Relaxed structures: ZrMoN

Films of ZrMoN with (100) faces were cut to different thicknesses. Each has the bulk's composition, and bare surfaces. Indices refer to the conventional cell of the ordered crystal (P4/nmm). The in-plane lattice was held at the bulk's, and all atoms relaxed.

ZrMoN (P4/nmm), relaxed in r2SCAN+SOC:
{"group": "P4/nmm", "origin": 2, "cell": {"a": 3.214, "c": 7.819}, "sites": [["Mo", "2c", 0.25, 0.25, 0.4158], ["N", "2c", 0.25, 0.25, 0.1344], ["Zr", "2c", 0.25, 0.25, 0.8428]]}

The (100) surface of ZrMoN (P4/nmm), 4.8 Å film, relaxed in r2SCAN:
9
Lattice="3.2135 0 0 0 7.8189 0 0 0 16.1988" pbc="T T F"
N 0 1.074 6.532
Zr 0 6.814 6.593
Mo 0 3.097 6.665
Zr 1.607 1.208 8.099
Mo 1.607 4.488 8.099
N 1.607 6.713 8.099
Mo 0 3.097 9.534
Zr 0 6.814 9.605
N 0 1.074 9.666

The (100) surface of ZrMoN (P4/nmm), 4.8 Å film, relaxed in PBEsol:
9
Lattice="3.1988 0 0 0 7.7255 0 0 0 16.1988" pbc="T T F"
N 0 1.08 6.53
Zr 0 6.718 6.606
Mo 0 3.065 6.669
Zr 1.599 1.171 8.099
Mo 1.599 4.453 8.099
N 1.599 6.621 8.099
Mo 0 3.065 9.529
Zr 0 6.718 9.593
N 0 1.08 9.669

The (100) surface of ZrMoN (P4/nmm), 4.8 Å film, relaxed in r2SCAN+SOC:
9
Lattice="3.2137 0 0 0 7.8187 0 0 0 16.1988" pbc="T T F"
N 0 1.074 6.533
Zr 0 6.813 6.593
Mo 0 3.098 6.664
Zr 1.607 1.208 8.099
Mo 1.607 4.489 8.099
N 1.607 6.713 8.099
Mo 0 3.098 9.535
Zr 0 6.813 9.606
N 0 1.074 9.666

The (100) surface of ZrMoN (P4/nmm), 6.4 Å film, relaxed in r2SCAN:
12
Lattice="3.2135 0 0 0 7.8189 0 0 0 17.7982" pbc="T T F"
Zr 0 6.93 6.491
N 0 1.175 6.594
Mo 0 3.227 6.685
Mo 1.607 4.591 8.028
N 1.607 6.786 8.002
Zr 1.607 1.261 8.161
Zr 0 6.558 9.637
N 0 1.033 9.796
Mo 0 3.228 9.77
Mo 1.607 4.592 11.113
N 1.607 6.644 11.204
Zr 1.607 0.889 11.307

The (100) surface of ZrMoN (P4/nmm), 6.4 Å film, relaxed in PBEsol:
12
Lattice="3.1988 0 0 0 7.7255 0 0 0 17.7982" pbc="T T F"
Zr 0 6.829 6.524
N 0 1.181 6.594
Mo 0 3.183 6.669
Mo 1.599 4.539 8.048
N 1.599 6.691 8.003
Zr 1.599 1.228 8.171
Zr 0 6.497 9.628
N 0 1.035 9.795
Mo 0 3.187 9.751
Mo 1.599 4.542 11.129
N 1.599 6.545 11.205
Zr 1.599 0.896 11.274

The (100) surface of ZrMoN (P4/nmm), 6.4 Å film, relaxed in r2SCAN+SOC:
12
Lattice="3.2137 0 0 0 7.8187 0 0 0 17.7982" pbc="T T F"
Zr 0 6.929 6.492
N 0 1.174 6.594
Mo 0 3.226 6.684
Mo 1.607 4.591 8.029
N 1.607 6.786 8.003
Zr 1.607 1.261 8.161
Zr 0 6.558 9.637
N 0 1.033 9.796
Mo 0 3.227 9.77
Mo 1.607 4.592 11.114
N 1.607 6.644 11.204
Zr 1.607 0.89 11.306

The (100) surface of ZrMoN (P4/nmm), 8.0 Å film, relaxed in r2SCAN:
15
Lattice="3.2135 0 0 0 7.8189 0 0 0 19.3976" pbc="T T F"
N 0 1.072 6.57
Zr 0 6.819 6.59
Mo 0 3.153 6.657
Mo 1.607 4.519 8.023
N 1.607 6.737 8.041
Zr 1.607 1.238 8.09
N 0 1 9.699
Mo 0 3.182 9.699
Zr 0 6.576 9.699
Zr 1.607 1.238 11.307
Mo 1.607 4.519 11.374
N 1.607 6.737 11.356
Mo 0 3.153 12.74
N 0 1.072 12.827
Zr 0 6.819 12.808

The (100) surface of ZrMoN (P4/nmm), 8.0 Å film, relaxed in PBEsol:
15
Lattice="3.1988 0 0 0 7.7255 0 0 0 19.3976" pbc="T T F"
N 0 1.084 6.567
Zr 0 6.731 6.606
Mo 0 3.115 6.667
Mo 1.599 4.473 8.049
Zr 1.599 1.198 8.101
N 1.599 6.644 8.051
N 0 1.007 9.699
Mo 0 3.14 9.699
Zr 0 6.511 9.699
Zr 1.599 1.198 11.297
Mo 1.599 4.473 11.349
N 1.599 6.644 11.347
Mo 0 3.115 12.73
N 0 1.084 12.83
Zr 0 6.731 12.792

The (100) surface of ZrMoN (P4/nmm), 8.0 Å film, relaxed in r2SCAN+SOC:
15
Lattice="3.2137 0 0 0 7.8187 0 0 0 19.3976" pbc="T T F"
N 0 1.072 6.57
Zr 0 6.818 6.59
Mo 0 3.153 6.656
Mo 1.607 4.52 8.023
N 1.607 6.737 8.041
Zr 1.607 1.238 8.09
N 0 1.001 9.699
Mo 0 3.183 9.699
Zr 0 6.576 9.699
Zr 1.607 1.238 11.307
Mo 1.607 4.52 11.374
N 1.607 6.737 11.356
Mo 0 3.153 12.742
N 0 1.072 12.828
Zr 0 6.818 12.808
